Relaxed structures: MgIr2Zn6

Films of MgIr2Zn6 with (11-20) faces were cut to different thicknesses. Each has the bulk's composition, and bare surfaces. Indices refer to the conventional cell of the ordered crystal (R-3m). On the hexagonal axes of the simpler crystal in which Mg and Ir aren't told apart, (11-20) is of the type {10-10}. The in-plane lattice was held at the bulk's, and all atoms relaxed.

MgIr2Zn6 (R-3m), relaxed in PBEsol:
{"group": "R-3m", "cell": {"a": 7.303, "c": 8.052}, "sites": [["Ir", "6c", 0, 0, 0.3246], ["Mg", "3a", 0, 0, 0], ["Zn", "18g", 0, 0.329, 0.5]]}

The (11-20) surface of MgIr2Zn6 (R-3m), 3.6 Å film, relaxed in r2SCAN:
9
Lattice="5.0163 -0.0036 0 -0.6659 6.8205 0 0 0 15.4976" pbc="T T F"
Zn 1.015 0.731 6.484
Zn 2.175 3.408 6.485
Zn 3.335 6.086 6.484
Ir 3.107 1.384 7.749
Mg -0.333 3.41 7.749
Ir 1.244 5.433 7.749
Zn 1.015 0.731 9.014
Zn 2.175 3.408 9.012
Zn 3.335 6.086 9.014

The (11-20) surface of MgIr2Zn6 (R-3m), 3.6 Å film, relaxed in PBEsol:
9
Lattice="4.9979 -0.0056 0 -0.6661 6.7932 0 0 0 15.4976" pbc="T T F"
Zn 0.975 0.788 6.503
Zn 2.166 3.394 6.495
Zn 3.357 6 6.503
Ir 3.123 1.346 7.749
Mg -0.333 3.397 7.749
Ir 1.209 5.442 7.749
Zn 0.975 0.788 8.995
Zn 2.166 3.394 9.002
Zn 3.357 6 8.995

The (11-20) surface of MgIr2Zn6 (R-3m), 7.3 Å film, relaxed in r2SCAN:
18
Lattice="5.0163 -0.0036 0 -0.6659 6.8205 0 0 0 19.1461" pbc="T T F"
Zn 1.003 0.832 6.514
Zn 3.347 5.985 6.514
Zn 2.175 3.408 6.596
Mg -0.333 3.41 7.317
Ir 3.243 1.273 7.81
Ir 1.108 5.543 7.81
Zn 0.69 1.129 8.941
Zn 3.66 5.688 8.941
Zn 2.175 3.408 9.091
Zn 2.508 -0.002 10.055
Zn 3.993 2.278 10.205
Zn 0.357 4.539 10.205
Ir 1.441 2.133 11.336
Ir 2.91 4.684 11.336
Mg 0 0 11.829
Zn 2.508 -0.002 12.55
Zn 3.68 2.575 12.632
Zn 0.67 4.242 12.632

The (11-20) surface of MgIr2Zn6 (R-3m), 7.3 Å film, relaxed in PBEsol:
18
Lattice="4.9979 -0.0056 0 -0.6661 6.7932 0 0 0 19.1461" pbc="T T F"
Zn 0.985 0.843 6.522
Zn 3.347 5.945 6.522
Zn 2.166 3.394 6.591
Mg -0.333 3.397 7.358
Ir 3.223 1.252 7.819
Ir 1.109 5.536 7.819
Zn 0.689 1.121 8.946
Zn 3.643 5.667 8.946
Zn 2.166 3.394 9.077
Zn 2.499 -0.003 10.069
Zn 3.976 2.27 10.2
Zn 0.356 4.518 10.2
Ir 1.442 2.139 11.327
Ir 2.89 4.649 11.327
Mg 0 0 11.788
Zn 2.499 -0.003 12.555
Zn 3.68 2.548 12.624
Zn 0.652 4.239 12.624

The (11-20) surface of MgIr2Zn6 (R-3m), 10.9 Å film, relaxed in r2SCAN:
27
Lattice="5.0163 -0.0036 0 -0.6659 6.8205 0 0 0 22.7946" pbc="T T F"
Zn 1.046 0.756 6.493
Zn 3.304 6.061 6.493
Zn 2.175 3.408 6.602
Mg -0.333 3.41 7.328
Ir 3.21 1.309 7.833
Ir 1.141 5.508 7.833
Zn 0.711 1.142 8.893
Zn 3.64 5.675 8.893
Zn 2.175 3.408 9.085
Zn 2.508 -0.002 10.126
Zn 3.975 2.299 10.186
Zn 0.376 4.518 10.186
Mg 0 0 11.397
Ir 1.408 2.207 11.397
Ir 2.942 4.61 11.397
Zn 3.975 2.299 12.609
Zn 0.376 4.518 12.609
Zn 2.508 -0.002 12.669
Zn 2.175 3.408 13.71
Zn 0.711 1.142 13.901
Zn 3.64 5.675 13.901
Ir 3.21 1.309 14.962
Ir 1.141 5.508 14.962
Mg -0.333 3.41 15.467
Zn 2.175 3.408 16.192
Zn 1.046 0.756 16.302
Zn 3.304 6.061 16.302

The (11-20) surface of MgIr2Zn6 (R-3m), 10.9 Å film, relaxed in PBEsol:
27
Lattice="4.9979 -0.0056 0 -0.6661 6.7932 0 0 0 22.7946" pbc="T T F"
Zn 1.027 0.775 6.505
Zn 3.305 6.013 6.505
Zn 2.166 3.394 6.603
Mg -0.333 3.397 7.358
Ir 3.196 1.281 7.85
Ir 1.135 5.506 7.85
Zn 0.707 1.14 8.906
Zn 3.625 5.648 8.906
Zn 2.166 3.394 9.078
Zn 2.499 -0.003 10.136
Zn 3.958 2.292 10.189
Zn 0.374 4.495 10.189
Mg 0 0 11.397
Ir 1.41 2.203 11.397
Ir 2.922 4.585 11.397
Zn 3.958 2.292 12.606
Zn 0.374 4.495 12.606
Zn 2.499 -0.003 12.659
Zn 2.166 3.394 13.716
Zn 0.707 1.14 13.889
Zn 3.625 5.648 13.889
Ir 3.196 1.281 14.945
Ir 1.135 5.506 14.945
Mg -0.333 3.397 15.436
Zn 2.166 3.394 16.192
Zn 1.027 0.775 16.29
Zn 3.305 6.013 16.29

The (11-20) surface of MgIr2Zn6 (R-3m), 14.6 Å film, relaxed in r2SCAN:
36
Lattice="5.0163 -0.0036 0 -0.6659 6.8205 0 0 0 26.4431" pbc="T T F"
Zn 1.053 0.74 6.481
Zn 3.297 6.077 6.481
Zn 2.175 3.408 6.606
Mg -0.333 3.41 7.311
Ir 3.204 1.317 7.824
Ir 1.147 5.5 7.824
Zn 0.706 1.151 8.878
Zn 3.644 5.666 8.878
Zn 2.175 3.408 9.097
Zn 2.508 -0.002 10.084
Zn 3.983 2.304 10.177
Zn 0.368 4.513 10.177
Mg 0 0 11.359
Ir 1.408 2.21 11.432
Ir 2.942 4.607 11.432
Zn 2.508 -0.002 12.603
Zn 3.93 2.287 12.592
Zn 0.421 4.53 12.592
Zn 2.175 3.408 13.84
Zn 0.754 1.12 13.851
Zn 3.597 5.697 13.851
Ir 3.275 1.196 15.011
Ir 1.076 5.621 15.011
Mg -0.333 3.41 15.084
Zn 0.701 1.103 16.266
Zn 3.65 5.714 16.266
Zn 2.175 3.408 16.36
Zn 2.508 -0.002 17.346
Zn 3.977 2.256 17.565
Zn 0.374 4.561 17.565
Ir 1.48 2.089 18.619
Ir 2.871 4.728 18.619
Mg 0 0 19.132
Zn 2.508 -0.002 19.838
Zn 3.63 2.667 19.963
Zn 0.72 4.15 19.963

The (11-20) surface of MgIr2Zn6 (R-3m), 14.6 Å film, relaxed in PBEsol:
36
Lattice="4.9979 -0.0056 0 -0.6661 6.7932 0 0 0 26.4431" pbc="T T F"
Zn 1.03 0.766 6.503
Zn 3.302 6.021 6.503
Zn 2.166 3.394 6.612
Mg -0.333 3.397 7.35
Ir 3.193 1.286 7.847
Ir 1.139 5.501 7.847
Zn 0.705 1.148 8.901
Zn 3.627 5.64 8.901
Zn 2.166 3.394 9.095
Zn 2.499 -0.003 10.108
Zn 3.965 2.298 10.185
Zn 0.367 4.49 10.185
Mg 0 0 11.372
Ir 1.408 2.205 11.432
Ir 2.923 4.582 11.432
Zn 2.499 -0.003 12.612
Zn 3.916 2.275 12.593
Zn 0.415 4.513 12.593
Zn 2.166 3.394 13.831
Zn 0.748 1.117 13.85
Zn 3.583 5.671 13.85
Ir 3.256 1.186 15.012
Ir 1.075 5.602 15.012
Mg -0.333 3.397 15.072
Zn 0.7 1.094 16.258
Zn 2.166 3.394 16.336
Zn 3.632 5.694 16.258
Zn 2.499 -0.003 17.348
Zn 3.96 2.243 17.542
Zn 0.372 4.544 17.542
Ir 1.472 2.105 18.596
Ir 2.86 4.683 18.596
Mg 0 0 19.093
Zn 2.499 -0.003 19.831
Zn 3.635 2.625 19.94
Zn 0.697 4.163 19.94
